Relaxed structures: Hf2Co3Al

Films of Hf2Co3Al with (10-10) faces were cut to different thicknesses. Each has the bulk's composition, and bare surfaces. Indices refer to the conventional cell of the ordered crystal (P63/mmc). The in-plane lattice was held at the bulk's, and all atoms relaxed.

Hf2Co3Al (P63/mmc), relaxed in r2SCAN:
{"group": "P6_3/mmc", "cell": {"a": 5.032, "c": 7.587}, "sites": [["Al", "2a", 0, 0, 0], ["Co", "6h", 0.1721, 0.3442, 0.75], ["Hf", "4f", "1/3", "2/3", 0.059]]}

The (10-10) surface of Hf2Co3Al (P63/mmc), 4.3 Å film, relaxed in PBEsol:
12
Lattice="5.0003 0 0 0 7.5784 0 0 0 15.9861" pbc="T T F"
Co 2.5 1.895 6.462
Hf 0 0.364 6.564
Hf 0 3.425 6.564
Co 1.125 5.684 7.579
Co 3.875 5.684 7.579
Al 2.5 0 7.993
Al 2.5 3.789 7.993
Co 1.125 1.895 8.407
Co 3.875 1.895 8.407
Hf 0 4.153 9.422
Hf 0 7.215 9.422
Co 2.5 5.684 9.524

The (10-10) surface of Hf2Co3Al (P63/mmc), 4.3 Å film, relaxed in r2SCAN:
12
Lattice="5.0323 0 0 0 7.5865 0 0 0 15.9861" pbc="T T F"
Co 2.516 1.897 6.447
Hf 0 0.364 6.555
Hf 0 3.43 6.555
Co 1.127 5.69 7.579
Co 3.906 5.69 7.579
Al 2.516 0 7.993
Al 2.516 3.793 7.993
Co 1.127 1.897 8.407
Co 3.906 1.897 8.407
Hf 0 4.157 9.431
Hf 0 7.223 9.431
Co 2.516 5.69 9.539

The (10-10) surface of Hf2Co3Al (P63/mmc), 8.7 Å film, spin-polarized, relaxed in PBEsol:
24
Lattice="5.0003 0 0 0 7.5784 0 0 0 20.3164" pbc="T T F"
Co 2.5 1.895 6.497
Hf 0 0.415 6.599
Hf 0 3.375 6.599
Co 1.125 5.684 7.476
Co 3.875 5.684 7.476
Al 2.5 3.8 7.929
Al 2.5 7.568 7.929
Co 1.2 1.895 8.652
Co 3.8 1.895 8.652
Hf 0 4.233 9.46
Co 2.5 5.684 9.541
Hf 0 7.134 9.46
Co 0 1.895 10.775
Hf 2.5 0.444 10.856
Hf 2.5 3.345 10.856
Co 1.3 5.684 11.664
Co 3.701 5.684 11.664
Al 0 0.011 12.388
Al 0 3.779 12.388
Co 1.375 1.895 12.841
Co 3.625 1.895 12.841
Hf 2.5 4.204 13.718
Hf 2.5 7.164 13.718
Co 0 5.684 13.819

The (10-10) surface of Hf2Co3Al (P63/mmc), 8.7 Å film, spin-polarized, relaxed in r2SCAN (doubtful):
24
Lattice="5.0323 0 0 0 7.5865 0 0 0 20.3164" pbc="T T F"
Co 2.516 1.897 6.383
Hf 0 0.374 6.524
Hf 0 3.419 6.524
Co 1.135 5.69 7.388
Co 3.897 5.69 7.388
Al 2.516 0.001 7.938
Al 2.516 3.792 7.938
Co 1.179 1.897 8.611
Co 3.853 1.897 8.611
Hf 0 4.23 9.447
Hf 0 7.15 9.447
Co 2.516 5.69 9.537
Co 0 1.897 10.78
Hf 2.516 0.437 10.87
Hf 2.516 3.357 10.87
Co 1.337 5.69 11.705
Co 3.696 5.69 11.705
Al 0 3.795 12.378
Al 0 7.585 12.378
Co 1.381 1.897 12.929
Co 3.651 1.897 12.929
Hf 2.516 4.167 13.792
Hf 2.516 7.213 13.792
Co 0 5.69 13.933

The (10-10) surface of Hf2Co3Al (P63/mmc), 13.0 Å film, relaxed in PBEsol:
36
Lattice="5.0003 0 0 0 7.5784 0 0 0 24.6468" pbc="T T F"
Co 2.5 1.895 6.526
Hf 0 0.417 6.594
Hf 0 3.372 6.594
Co 1.128 5.684 7.464
Co 3.872 5.684 7.464
Al 2.5 3.796 7.939
Al 2.5 7.571 7.939
Co 1.205 1.895 8.685
Co 3.796 1.895 8.685
Hf 0 4.23 9.444
Hf 0 7.138 9.444
Co 2.5 5.684 9.535
Co 0 1.895 10.812
Hf 2.5 0.462 10.867
Hf 2.5 3.327 10.867
Co 1.299 5.684 11.611
Co 3.701 5.684 11.611
Al 0 0 12.323
Al 0 3.789 12.323
Co 1.299 1.895 13.036
Co 3.701 1.895 13.036
Hf 2.5 4.251 13.78
Co 0 5.684 13.835
Hf 2.5 7.116 13.78
Co 2.5 1.895 15.112
Hf 0 0.441 15.203
Hf 0 3.348 15.203
Co 1.205 5.684 15.961
Co 3.796 5.684 15.961
Al 2.5 0.007 16.708
Al 2.5 3.782 16.708
Co 1.128 1.895 17.183
Co 3.872 1.895 17.183
Hf 0 4.206 18.053
Co 2.5 5.684 18.121
Hf 0 7.162 18.053

The (10-10) surface of Hf2Co3Al (P63/mmc), 13.0 Å film, relaxed in r2SCAN:
36
Lattice="5.0323 0 0 0 7.5865 0 0 0 24.6468" pbc="T T F"
Co 2.516 1.897 6.487
Hf 0 0.413 6.555
Hf 0 3.38 6.555
Co 1.13 5.69 7.438
Co 3.902 5.69 7.438
Al 2.516 3.8 7.913
Al 2.516 7.58 7.913
Co 1.213 1.897 8.656
Co 3.819 1.897 8.656
Hf 0 4.227 9.426
Hf 0 7.153 9.426
Co 2.516 5.69 9.516
Co 0 1.897 10.805
Hf 2.516 0.454 10.86
Hf 2.516 3.339 10.86
Co 1.303 5.69 11.607
Co 3.73 5.69 11.607
Al 0 0 12.323
Al 0 3.793 12.323
Co 1.303 1.897 13.04
Co 3.73 1.897 13.04
Hf 2.516 4.248 13.787
Co 0 5.69 13.842
Hf 2.516 7.132 13.787
Co 2.516 1.897 15.131
Hf 0 0.433 15.221
Hf 0 3.36 15.221
Co 1.213 5.69 15.991
Co 3.819 5.69 15.991
Al 2.516 0.007 16.734
Al 2.516 3.786 16.734
Co 1.13 1.897 17.208
Co 3.902 1.897 17.208
Hf 0 4.206 18.092
Hf 0 7.174 18.092
Co 2.516 5.69 18.16
